Relaxed structures: GeSi13

One point defect at a time was put into GeSi13: Si vacancy (site 5 of 7); Si vacancy (site 6 of 7). The perfect cell has 70 atoms. Its lattice was held, and the atoms relaxed.

GeSi13 (Imm2), relaxed in r2SCAN:
{"group": "Imm2", "cell": {"a": 3.863, "b": 27.012, "c": 5.454}, "sites": [["Ge", "2b", 0, 0.5, 0.5008], ["Si", "2a", 0, 0, 0.2578], ["Si", "4d", 0, 0.0721, 0.5005], ["Si", "4d", 0, 0.1431, 0.2487], ["Si", "4d", 0, 0.2143, 0.4996], ["Si", "4d", 0, 0.2854, 0.2489], ["Si", "4d", 0, 0.3565, 0.4999], ["Si", "4d", 0, 0.4273, 0.2483]]}

GeSi13 (Imm2), relaxed in PBEsol:
{"group": "Imm2", "cell": {"a": 3.858, "b": 26.962, "c": 5.443}, "sites": [["Ge", "2b", 0, 0.5, 0.5008], ["Si", "2a", 0, 0, 0.2583], ["Si", "4d", 0, 0.0721, 0.5006], ["Si", "4d", 0, 0.1431, 0.2486], ["Si", "4d", 0, 0.2142, 0.4996], ["Si", "4d", 0, 0.2854, 0.2487], ["Si", "4d", 0, 0.3564, 0.5], ["Si", "4d", 0, 0.4272, 0.2482]]}

GeSi13 (Imm2), relaxed in r2SCAN+rVV10:
{"group": "Imm2", "cell": {"a": 3.857, "b": 26.966, "c": 5.445}, "sites": [["Ge", "2b", 0, 0.5, 0.5008], ["Si", "2a", 0, 0, 0.2577], ["Si", "4d", 0, 0.072, 0.5005], ["Si", "4d", 0, 0.1431, 0.2487], ["Si", "4d", 0, 0.2142, 0.4996], ["Si", "4d", 0, 0.2854, 0.2489], ["Si", "4d", 0, 0.3565, 0.4999], ["Si", "4d", 0, 0.4273, 0.2483]]}

A neutral Si vacancy (site 5 of 7) in GeSi13 (Imm2), 70-atom cell, relaxed in r2SCAN:
69
Lattice="-7.7267 0 5.4541 3.8634 0 10.9081 -5.795 13.5059 -2.727" pbc="T T T"
Si -5.754 13.503 -1.296
Si -1.975 3.87 0.032
Si -5.755 11.531 -0.02
Si -3.889 7.735 1.343
Si -3.805 11.574 1.316
Si -3.9 3.889 1.4
Si -7.671 11.559 1.351
Si -7.759 5.781 2.725
Si -3.925 5.829 2.724
Si -7.704 9.637 2.724
Si -3.841 9.657 2.704
Si -0.108 1.799 2.921
Si -3.706 2.172 3.018
Si -9.714 5.755 4.048
Si -5.793 1.998 4.122
Si -5.852 5.769 4.122
Si -1.998 5.775 4.073
Si -5.776 9.643 4.077
Si -9.629 9.652 4.09
Si -5.761 13.495 4.102
Ge -1.741 0.179 5.221
Si -2.171 3.686 5.178
Si -9.688 7.699 5.426
Si -9.571 11.622 5.418
Ge -5.741 0.015 5.468
Si -5.813 7.714 5.451
Si -1.951 7.701 5.46
Si -5.775 11.561 5.454
Si -5.913 3.849 5.55
Si -0.152 3.753 6.636
Si -3.715 0.056 6.734
Si -3.911 3.844 6.784
Si -7.754 7.693 6.801
Si -3.882 7.71 6.814
Si -7.673 11.583 6.849
Si -3.854 11.565 6.825
Si -7.845 3.768 6.951
Si -0.004 1.934 8.146
Si -0.067 5.7 8.088
Si -3.842 1.925 8.154
Si -7.777 5.771 8.192
Si -3.88 5.774 8.163
Si -7.728 9.629 8.177
Si -3.864 9.638 8.179
Ge -11.52 13.5 8.2
Si -5.787 1.926 9.517
Si -1.917 1.959 9.538
Si 1.923 1.978 9.541
Si -5.821 5.784 9.524
Si -1.947 5.77 9.522
Si -9.656 9.635 9.542
Si -1.916 9.621 9.514
Si -5.793 9.666 9.54
Si -5.841 3.848 10.877
Si -1.962 3.862 10.917
Si -5.8 7.72 10.893
Si -1.944 7.706 10.882
Si -9.637 11.557 10.935
Si -5.754 11.599 10.931
Ge 1.955 0.028 10.95
Ge -1.828 0.059 11.007
Si -3.806 0.002 12.343
Si -3.908 3.86 12.258
Si -7.732 7.684 12.255
Si -3.869 7.709 12.257
Si -7.697 11.543 12.276
Si 0.122 0.152 12.498
Si -7.701 9.616 13.632
Si -3.858 1.957 13.651

A neutral Si vacancy (site 5 of 7) in GeSi13 (Imm2), 70-atom cell, relaxed in PBEsol:
69
Lattice="-7.7153 0 5.4427 3.8577 0 10.8855 -5.7865 13.4809 -2.7214" pbc="T T T"
Si -1.929 3.887 0.025
Si -5.796 11.586 0.021
Si -3.866 7.708 1.348
Si -3.875 3.859 1.379
Si -3.851 11.551 1.36
Si -7.705 11.68 1.414
Si -0.042 0.131 1.538
Si -7.722 5.798 2.72
Si -3.86 5.784 2.715
Si -3.853 9.624 2.718
Si -7.707 9.687 2.723
Si -3.672 2.131 2.985
Si -0.18 2.071 2.957
Si -9.697 5.745 4.016
Si -5.77 1.982 4.086
Si -1.946 5.532 4.077
Si -5.794 5.773 4.09
Si -9.638 9.635 4.085
Si -5.785 9.632 4.091
Si -1.963 3.103 4.83
Ge -1.907 0.336 5.385
Si -1.934 7.55 5.412
Si -9.667 7.679 5.405
Si -5.788 7.697 5.444
Ge -5.812 0.051 5.518
Si -5.784 3.854 5.478
Si -5.781 11.549 5.46
Si -9.615 11.559 5.465
Si -3.722 3.748 6.613
Si -0.156 3.72 6.587
Si -3.818 0.014 6.84
Si -7.722 3.847 6.85
Si -7.734 7.699 6.788
Si -3.849 7.667 6.798
Si -3.856 11.541 6.83
Si -0.019 0.013 6.851
Si -7.689 11.567 6.851
Si -0.061 5.664 8.04
Si -3.862 1.951 8.137
Si -3.818 5.677 8.062
Si 0.012 1.956 8.152
Si -7.733 5.782 8.165
Si -7.717 9.618 8.173
Si -3.857 9.603 8.169
Si -5.81 1.994 9.495
Si -1.931 1.968 9.509
Si 1.932 1.985 9.536
Si -5.759 5.758 9.469
Si -1.934 5.774 9.483
Si -9.649 9.548 9.535
Si -5.785 9.662 9.544
Si -1.927 9.653 9.527
Si -9.637 13.47 9.589
Ge -5.781 0.034 10.894
Ge 1.936 0.036 10.943
Si -5.802 3.87 10.887
Si -1.938 3.869 10.879
Si -5.768 7.695 10.853
Si -1.934 7.706 10.861
Si -9.643 11.502 10.905
Si -5.774 11.604 10.936
Ge -1.862 0.069 10.978
Si -3.864 3.869 12.245
Si -7.718 7.653 12.215
Si -3.856 7.739 12.241
Si -7.729 11.551 12.285
Si 0.078 0.152 12.459
Si -3.853 1.945 13.62
Si -7.713 9.596 13.598

A neutral Si vacancy (site 5 of 7) in GeSi13 (Imm2), 70-atom cell, relaxed in r2SCAN+rVV10:
69
Lattice="-7.714 0 5.4447 3.857 0 10.8894 -5.7855 13.4831 -2.7224" pbc="T T T"
Si -1.975 3.863 0.035
Si -5.743 11.51 -0.023
Si -3.885 7.723 1.341
Si -7.655 11.543 1.349
Si -3.794 11.558 1.31
Si 0.043 -0.001 1.43
Si -3.897 3.881 1.402
Si -7.748 5.771 2.72
Si -3.922 5.82 2.721
Si -7.69 9.623 2.719
Si -3.833 9.644 2.697
Si -0.125 1.785 2.935
Si -3.683 2.178 3.033
Si -9.702 5.743 4.039
Si -5.781 1.996 4.116
Si -5.846 5.755 4.12
Si -1.998 5.762 4.068
Si -9.611 9.638 4.085
Si -5.764 9.627 4.07
Si -5.75 13.472 4.09
Si -2.179 3.661 5.149
Ge -1.725 0.194 5.192
Si -9.675 7.685 5.416
Si -5.804 7.701 5.441
Si -5.766 11.542 5.443
Si -9.548 11.609 5.405
Ge -5.729 0.016 5.46
Si -5.911 3.839 5.549
Si -1.949 7.686 5.452
Si -0.162 3.741 6.614
Si -3.698 0.061 6.712
Si -3.904 3.837 6.769
Si -7.743 7.679 6.788
Si -3.876 7.697 6.804
Si -3.848 11.549 6.813
Si -7.658 11.567 6.841
Si -7.842 3.754 6.95
Si -3.835 1.921 8.137
Si -0.004 1.931 8.13
Si -0.07 5.684 8.068
Si -3.873 5.763 8.149
Si -7.767 5.76 8.179
Si -7.716 9.613 8.163
Si -3.859 9.623 8.164
Ge -11.495 13.477 8.186
Si -5.779 1.92 9.499
Si -1.915 1.954 9.522
Si 1.919 1.975 9.524
Si -5.812 5.774 9.506
Si -1.943 5.758 9.506
Si -9.64 9.618 9.527
Si -1.912 9.604 9.496
Si -5.784 9.653 9.524
Ge 1.953 0.03 10.933
Si -5.835 3.84 10.857
Si -1.961 3.853 10.9
Si -5.79 7.707 10.873
Si -1.941 7.692 10.862
Si -9.62 11.537 10.917
Si -5.743 11.583 10.913
Ge -1.817 0.062 10.994
Si -3.905 3.853 12.237
Si -7.718 7.67 12.234
Si -3.863 7.697 12.236
Si -3.795 0.002 12.323
Si -7.683 11.525 12.257
Si 0.129 0.161 12.486
Si -3.85 1.954 13.628
Si -7.686 9.598 13.608

A neutral Si vacancy (site 6 of 7) in GeSi13 (Imm2), 70-atom cell, relaxed in r2SCAN:
69
Lattice="-7.7267 0 5.4541 3.8634 0 10.9081 -5.795 13.5059 -2.727" pbc="T T T"
Si -6.037 13.478 -1.33
Si -1.94 3.801 -0.017
Si -5.837 11.547 0.002
Si -3.863 7.613 1.334
Si -3.864 11.512 1.325
Si -3.863 3.619 1.366
Si -7.751 11.541 1.369
Si -0.042 1.903 2.729
Si -3.867 5.646 2.692
Si -7.734 5.744 2.7
Si -7.746 9.592 2.707
Si -3.857 9.567 2.683
Si -3.874 1.598 2.767
Ge -11.746 13.478 2.769
Ge -7.699 13.478 2.767
Si -5.79 9.586 4.027
Si -5.805 1.899 4.088
Si -1.956 1.909 4.096
Si -9.661 5.748 4.077
Si -5.796 5.741 4.06
Si -1.944 5.765 4.059
Si -9.661 9.607 4.08
Si -9.713 13.478 4.111
Si -5.72 13.478 4.125
Si -5.796 3.832 5.447
Si -1.952 3.857 5.434
Si -9.652 7.676 5.442
Si -5.789 7.679 5.425
Si -1.939 7.705 5.427
Si -9.659 11.543 5.438
Si -5.771 11.496 5.39
Si -7.736 3.821 6.802
Si -3.866 3.843 6.807
Si 0.005 3.863 6.754
Si -7.714 7.692 6.801
Si -3.866 7.702 6.804
Si -7.688 11.529 6.755
Si -3.868 11.537 6.758
Si 0.024 1.954 8.117
Ge -7.342 13.478 8.134
Ge -4.229 13.478 8.142
Si -3.864 1.907 8.165
Si -7.727 5.764 8.159
Si -3.857 5.773 8.169
Si 0.006 5.771 8.152
Si -7.705 9.642 8.16
Si -3.871 9.648 8.165
Ge -11.475 13.478 8.166
Si -5.796 1.937 9.506
Si -1.894 1.921 9.482
Si 1.927 1.912 9.485
Si -5.794 5.837 9.515
Si -1.919 5.758 9.528
Si -9.654 9.628 9.507
Si -1.941 9.628 9.529
Si -5.794 9.83 9.547
Si -9.434 13.478 9.523
Si -1.91 3.808 10.887
Si -5.789 3.883 10.864
Si -1.932 7.686 10.886
Si -5.799 7.804 10.874
Si -9.628 11.56 10.875
Si -5.805 11.851 10.949
Si -3.859 3.821 12.234
Si -7.727 7.708 12.241
Si -3.876 7.684 12.24
Si -7.736 11.551 12.269
Si -3.833 1.889 13.602
Si -7.728 9.617 13.629

A neutral Si vacancy (site 6 of 7) in GeSi13 (Imm2), 70-atom cell, relaxed in PBEsol:
69
Lattice="-7.7153 0 5.4427 3.8577 0 10.8855 -5.7865 13.4809 -2.7214" pbc="T T T"
Si -6.007 13.453 -1.335
Si -1.939 3.79 -0.016
Si -5.822 11.527 -0.001
Si -3.858 7.584 1.333
Si -7.755 11.535 1.338
Si -3.859 11.485 1.325
Si -3.856 3.566 1.367
Si -3.861 1.469 2.693
Si -0.035 1.897 2.72
Si -3.861 5.607 2.68
Si -7.724 5.735 2.693
Si -3.853 9.541 2.681
Si -7.742 9.589 2.688
Ge -11.716 13.453 2.754
Ge -7.678 13.453 2.761
Si -5.774 1.88 4.048
Si -5.785 5.731 4.048
Si -1.94 5.749 4.044
Si -5.789 9.584 4.019
Si -1.968 1.889 4.06
Si -9.65 5.736 4.066
Si -9.646 9.597 4.07
Si -9.694 13.453 4.096
Si -5.714 13.453 4.133
Si -5.777 3.813 5.418
Si -1.955 3.836 5.41
Si -9.639 7.665 5.429
Si -5.785 7.671 5.409
Si -1.937 7.689 5.414
Si -9.642 11.527 5.433
Si -5.768 11.482 5.406
Si -0.002 3.841 6.74
Si -7.717 3.807 6.776
Si -3.859 3.828 6.792
Si -7.703 7.682 6.789
Si -3.863 7.689 6.788
Si -7.688 11.535 6.769
Si -3.862 11.541 6.774
Si 0.019 1.942 8.128
Si -7.711 5.749 8.135
Si 0.002 5.753 8.13
Si -7.695 9.634 8.148
Si -3.868 9.634 8.148
Si -3.855 1.897 8.154
Si -3.853 5.759 8.15
Ge -11.474 13.453 8.154
Ge -7.3 13.452 8.213
Ge -4.246 13.453 8.215
Si -5.788 1.94 9.489
Si -1.901 1.889 9.491
Si 1.924 1.884 9.495
Si -1.917 5.742 9.511
Si -5.787 5.84 9.497
Si -9.644 9.616 9.494
Si -1.931 9.618 9.498
Si -5.785 9.859 9.531
Si -9.44 13.453 9.494
Si -5.782 3.884 10.845
Si -5.79 7.818 10.844
Si -1.908 3.791 10.87
Si -1.925 7.676 10.856
Si -9.624 11.55 10.859
Si -5.791 11.956 10.856
Si -3.858 3.809 12.215
Si -7.714 7.693 12.212
Si -3.869 7.676 12.208
Si -7.703 11.544 12.212
Si -3.837 1.874 13.58
Si -7.706 9.611 13.582

A neutral Si vacancy (site 6 of 7) in GeSi13 (Imm2), 70-atom cell, relaxed in r2SCAN+rVV10:
69
Lattice="-7.714 0 5.4447 3.857 0 10.8894 -5.7855 13.4831 -2.7224" pbc="T T T"
Si -6.028 13.455 -1.329
Si -1.937 3.792 -0.015
Si -5.827 11.528 0.002
Si -3.856 7.593 1.333
Si -3.858 11.492 1.324
Si -3.856 3.592 1.366
Si -7.742 11.527 1.364
Si -0.042 1.898 2.725
Si -3.861 5.624 2.686
Si -7.722 5.734 2.695
Si -3.851 9.547 2.678
Si -7.736 9.58 2.7
Si -3.865 1.55 2.752
Ge -11.728 13.455 2.766
Ge -7.682 13.455 2.767
Si -5.782 9.573 4.019
Si -5.791 1.889 4.076
Si -1.956 1.9 4.087
Si -9.646 5.736 4.07
Si -5.786 5.73 4.052
Si -1.941 5.754 4.05
Si -9.645 9.592 4.073
Si -9.697 13.455 4.102
Si -5.708 13.455 4.121
Si -5.784 3.822 5.434
Si -1.951 3.847 5.422
Si -9.637 7.663 5.433
Si -5.78 7.667 5.414
Si -1.937 7.693 5.417
Si -9.643 11.525 5.429
Si -5.762 11.478 5.385
Si 0.004 3.854 6.741
Si -7.678 11.515 6.747
Si -7.722 3.812 6.789
Si -3.86 3.835 6.796
Si -7.7 7.681 6.791
Si -3.86 7.691 6.793
Si -3.861 11.524 6.752
Si 0.024 1.949 8.107
Si -7.713 5.753 8.143
Si 0.006 5.76 8.136
Si -7.692 9.63 8.147
Ge -7.323 13.455 8.133
Ge -4.23 13.455 8.144
Si -3.858 1.902 8.152
Si -3.851 5.764 8.155
Si -3.866 9.635 8.152
Ge -11.457 13.455 8.153
Si -5.787 1.935 9.491
Si -1.893 1.911 9.469
Si 1.925 1.903 9.474
Si -1.915 5.746 9.513
Si -5.785 5.834 9.5
Si -9.639 9.614 9.491
Si -1.936 9.615 9.511
Si -5.784 9.834 9.533
Si -9.419 13.455 9.502
Si -5.779 3.879 10.845
Si -1.906 3.797 10.87
Si -1.928 7.674 10.866
Si -5.79 7.803 10.853
Si -9.613 11.545 10.857
Si -5.794 11.877 10.918
Si -3.854 3.813 12.214
Si -7.714 7.696 12.219
Si -3.87 7.673 12.217
Si -7.719 11.538 12.243
Si -3.828 1.882 13.579
Si -7.712 9.605 13.601
